Relaxed structures: La4YGa5

Films of La4YGa5 with (110) faces were cut to different thicknesses. Each has the bulk's composition, and bare surfaces. Indices refer to the conventional cell of the ordered crystal (P4/mmm). The in-plane lattice was held at the bulk's, and all atoms relaxed.

La4YGa5 (P4/mmm), relaxed in r2SCAN+SOC:
{"group": "P4/mmm", "cell": {"a": 3.71, "c": 18.844}, "sites": [["Ga", "1d", 0.5, 0.5, 0.5], ["Ga", "2h", 0.5, 0.5, 0.0862], ["Ga", "2h", 0.5, 0.5, 0.2948], ["La", "2g", 0, 0, 0.1929], ["La", "2g", 0, 0, 0.3977], ["Y", "1a", 0, 0, 0]]}

The (110) surface of La4YGa5 (P4/mmm), 5.2 Å film, relaxed in r2SCAN:
20
Lattice="18.8453 0 0 0 5.2473 0 0 0 15.5859" pbc="T T F"
La 3.69 2.624 6.171
La 7.486 2.624 6.241
La 11.36 2.624 6.241
La 15.155 2.624 6.171
Y 0 2.624 6.443
Ga 1.815 0 6.704
Ga 17.03 0 6.704
Ga 5.54 0 6.771
Ga 9.423 0 6.8
Ga 13.305 0 6.771
Ga 5.54 2.624 8.814
Ga 9.423 2.624 8.786
Ga 13.305 2.624 8.814
Ga 1.815 2.624 8.881
Ga 17.03 2.624 8.881
Y 0 0 9.143
La 7.486 0 9.345
La 11.36 0 9.345
La 3.69 0 9.415
La 15.155 0 9.415

The (110) surface of La4YGa5 (P4/mmm), 5.2 Å film, relaxed in PBEsol:
20
Lattice="18.5454 0 0 0 5.1718 0 0 0 15.5859" pbc="T T F"
La 3.659 2.586 6.179
La 7.378 2.586 6.244
La 11.168 2.586 6.244
La 14.886 2.586 6.179
Y 0 2.586 6.453
Ga 1.839 0 6.755
Ga 5.476 0 6.792
Ga 9.273 0 6.822
Ga 13.069 0 6.792
Ga 16.707 0 6.755
Ga 1.839 2.586 8.831
Ga 5.476 2.586 8.794
Ga 9.273 2.586 8.764
Ga 13.069 2.586 8.794
Ga 16.707 2.586 8.831
Y 0 0 9.133
La 7.378 0 9.341
La 11.168 0 9.341
La 3.659 0 9.407
La 14.886 0 9.407

The (110) surface of La4YGa5 (P4/mmm), 5.2 Å film, relaxed in r2SCAN+SOC:
20
Lattice="18.8439 0 0 0 5.2472 0 0 0 15.5859" pbc="T T F"
La 3.687 2.624 6.177
La 7.487 2.624 6.241
La 11.357 2.624 6.241
La 15.157 2.624 6.177
Y 0 2.624 6.439
Ga 1.806 0 6.7
Ga 17.038 0 6.7
Ga 5.544 0 6.772
Ga 9.422 0 6.797
Ga 13.3 0 6.772
Ga 5.544 2.624 8.814
Ga 9.422 2.624 8.788
Ga 13.3 2.624 8.814
Ga 1.806 2.624 8.886
Ga 17.038 2.624 8.886
Y 0 0 9.147
La 7.487 0 9.345
La 11.357 0 9.345
La 3.687 0 9.409
La 15.157 0 9.409

The (110) surface of La4YGa5 (P4/mmm), 7.8 Å film, relaxed in r2SCAN:
30
Lattice="18.8453 0 0 0 5.2473 0 0 0 18.1718" pbc="T T F"
Ga 9.423 0 6.287
La 7.597 2.624 6.288
La 11.249 2.624 6.288
Ga 1.55 0 6.424
Ga 17.296 0 6.424
La 3.728 2.624 6.432
La 15.117 2.624 6.432
Ga 5.681 0 6.522
Ga 13.164 0 6.522
Y 0 2.624 6.688
Y 0 0 9.086
La 3.695 0 9.086
La 7.619 0 9.086
La 11.226 0 9.086
La 15.151 0 9.086
Ga 1.805 2.624 9.086
Ga 5.708 2.624 9.086
Ga 9.423 2.624 9.086
Ga 13.138 2.624 9.086
Ga 17.041 2.624 9.086
Y 0 2.624 11.483
Ga 5.681 0 11.65
Ga 13.164 0 11.65
Ga 1.55 0 11.747
Ga 17.296 0 11.747
La 3.728 2.624 11.74
La 15.117 2.624 11.74
Ga 9.423 0 11.885
La 7.597 2.624 11.884
La 11.249 2.624 11.884

The (110) surface of La4YGa5 (P4/mmm), 7.8 Å film, relaxed in PBEsol:
30
Lattice="18.5454 0 0 0 5.1718 0 0 0 18.1718" pbc="T T F"
La 7.479 2.586 6.345
La 11.066 2.586 6.345
Ga 9.273 0 6.388
Ga 1.584 0 6.497
Ga 16.961 0 6.497
La 3.698 2.586 6.502
La 14.847 2.586 6.502
Ga 5.588 0 6.564
Ga 12.958 0 6.564
Y 0 2.586 6.716
Y 0 0 9.086
La 3.646 0 9.086
La 7.477 0 9.086
La 11.069 0 9.086
La 14.899 0 9.086
Ga 1.785 2.586 9.086
Ga 5.635 2.586 9.086
Ga 9.273 2.586 9.086
Ga 12.91 2.586 9.086
Ga 16.76 2.586 9.086
Y 0 2.586 11.456
Ga 5.588 0 11.608
Ga 12.958 0 11.608
Ga 1.584 0 11.675
Ga 16.961 0 11.675
La 3.698 2.586 11.67
La 14.847 2.586 11.67
Ga 9.273 0 11.784
La 7.479 2.586 11.827
La 11.066 2.586 11.827

The (110) surface of La4YGa5 (P4/mmm), 7.8 Å film, relaxed in r2SCAN+SOC:
30
Lattice="18.8439 0 0 0 5.2472 0 0 0 18.1718" pbc="T T F"
Ga 9.422 0 6.302
La 7.589 2.624 6.293
La 11.255 2.624 6.293
Ga 1.55 0 6.423
Ga 17.293 0 6.423
La 3.722 2.624 6.421
La 15.122 2.624 6.421
Ga 5.674 0 6.515
Ga 13.17 0 6.515
Y 0 2.624 6.691
Y 0 0 9.086
La 3.691 0 9.086
La 7.607 0 9.086
La 11.237 0 9.086
La 15.153 0 9.086
Ga 1.807 2.624 9.086
Ga 5.693 2.624 9.086
Ga 9.422 2.624 9.086
Ga 13.15 2.624 9.086
Ga 17.036 2.624 9.086
Y 0 2.624 11.481
Ga 1.55 0 11.749
Ga 5.674 0 11.657
Ga 13.17 0 11.657
Ga 17.293 0 11.749
La 3.722 2.624 11.75
La 15.122 2.624 11.75
Ga 9.422 0 11.869
La 7.589 2.624 11.879
La 11.255 2.624 11.879

The (110) surface of La4YGa5 (P4/mmm), 10.3 Å film, relaxed in r2SCAN+SOC:
40
Lattice="18.8439 0 0 0 5.2472 0 0 0 20.7577" pbc="T T F"
La 7.522 2.624 6.222
La 11.322 2.624 6.222
Y 0 2.624 6.322
La 3.611 2.624 6.355
La 15.233 2.624 6.355
Ga 1.569 0 6.595
Ga 9.422 0 6.627
Ga 17.275 0 6.595
Ga 5.647 0 6.699
Ga 13.197 0 6.699
Ga 9.422 2.624 8.739
Ga 5.601 2.624 8.762
Ga 13.243 2.624 8.762
Ga 1.625 2.624 8.878
Ga 17.219 2.624 8.878
Y 0 0 9.238
La 3.672 0 9.282
La 7.531 0 9.325
La 11.313 0 9.325
La 15.172 0 9.282
La 7.531 2.624 11.433
La 11.313 2.624 11.433
Y 0 2.624 11.52
La 3.672 2.624 11.476
La 15.172 2.624 11.476
Ga 1.625 0 11.88
Ga 17.219 0 11.88
Ga 5.601 0 11.996
Ga 9.422 0 12.019
Ga 13.243 0 11.996
Ga 5.647 2.624 14.059
Ga 9.422 2.624 14.131
Ga 13.197 2.624 14.059
Ga 1.569 2.624 14.163
Ga 17.275 2.624 14.163
Y 0 0 14.435
La 3.611 0 14.403
La 15.233 0 14.403
La 7.522 0 14.536
La 11.322 0 14.536
